Relaxed structures: MoInO4

In MoInO4, every In atom was replaced by Al or Ga. Each began in the structure of MoInO4, and the atoms and the lattice relaxed within its symmetry.

MoInO4 (Cmmm), spin-polarized, relaxed in LDA (VASP):
{"group": "Cmmm", "cell": {"a": 6.619, "b": 6.732, "c": 3.162}, "sites": [["In", "2a", 0, 0, 0], ["Mo", "2c", 0, 0.5, 0.5], ["O", "4h", 0.2159, 0, 0.5], ["O", "4i", 0, 0.3171, 0]]}

MoInO4 (Cmmm), spin-polarized, relaxed in HSE06 (our DFT code):
{"group": "Cmmm", "cell": {"a": 6.629, "b": 6.779, "c": 3.184}, "sites": [["In", "2a", 0, 0, 0], ["Mo", "2c", 0, 0.5, 0.5], ["O", "4h", 0.217, 0, 0.5], ["O", "4i", 0, 0.3176, 0]]}

MoAlO4 (Cmmm), relaxed in LDA (VASP):
{"group": "Cmmm", "cell": {"a": 6.296, "b": 6.566, "c": 2.797}, "sites": [["Al", "2a", 0, 0, 0], ["Mo", "2c", 0, 0.5, 0.5], ["O", "4h", 0.1997, 0, 0.5], ["O", "4i", 0, 0.2854, 0]]}

MoAlO4 (Cmmm), relaxed in HSE06 (our DFT code):
{"group": "Cmmm", "cell": {"a": 6.301, "b": 6.601, "c": 2.811}, "sites": [["Al", "2a", 0, 0, 0], ["Mo", "2c", 0, 0.5, 0.5], ["O", "4h", 0.2005, 0, 0.5], ["O", "4i", 0, 0.2875, 0]]}

MoGaO4 (Cmmm), relaxed in LDA (VASP):
{"group": "Cmmm", "cell": {"a": 6.407, "b": 6.659, "c": 2.865}, "sites": [["Ga", "2a", 0, 0, 0], ["Mo", "2c", 0, 0.5, 0.5], ["O", "4h", 0.2055, 0, 0.5], ["O", "4i", 0, 0.2928, 0]]}

MoGaO4 (Cmmm), relaxed in HSE06 (our DFT code):
{"group": "Cmmm", "cell": {"a": 6.423, "b": 6.712, "c": 2.876}, "sites": [["Ga", "2a", 0, 0, 0], ["Mo", "2c", 0, 0.5, 0.5], ["O", "4h", 0.2068, 0, 0.5], ["O", "4i", 0, 0.2943, 0]]}

MoAlO4 (Cmmm), held on the lattice of MoInO4, spin-polarized, relaxed in r2SCAN (our DFT code):
{"group": "Cmmm", "cell": {"a": 6.65, "b": 6.785, "c": 3.201}, "sites": [["Al", "2a", 0, 0, 0], ["Mo", "2c", 0, 0.5, 0.5], ["O", "4h", 0.2013, 0, 0.5], ["O", "4i", 0, 0.3058, 0]]}

MoAlO4 (Cmmm), held on the lattice of MoInO4, spin-polarized, relaxed in PBEsol (our DFT code):
{"group": "Cmmm", "cell": {"a": 6.662, "b": 6.788, "c": 3.184}, "sites": [["Al", "2a", 0, 0, 0], ["Mo", "2c", 0, 0.5, 0.5], ["O", "4h", 0.2012, 0, 0.5], ["O", "4i", 0, 0.3079, 0]]}

MoAlO4 (Cmmm), held on the lattice of MoInO4, spin-polarized, relaxed in LDA (VASP):
{"group": "Cmmm", "cell": {"a": 6.619, "b": 6.732, "c": 3.162}, "sites": [["Al", "2a", 0, 0, 0], ["Mo", "2c", 0, 0.5, 0.5], ["O", "4h", 0.2008, 0, 0.5], ["O", "4i", 0, 0.3062, 0]]}

MoAlO4 (Cmmm), held on the lattice of MoInO4, spin-polarized, relaxed in HSE06 (our DFT code):
{"group": "Cmmm", "cell": {"a": 6.628, "b": 6.779, "c": 3.184}, "sites": [["Al", "2a", 0, 0, 0], ["Mo", "2c", 0, 0.5, 0.5], ["O", "4h", 0.2023, 0, 0.5], ["O", "4i", 0, 0.3081, 0]]}
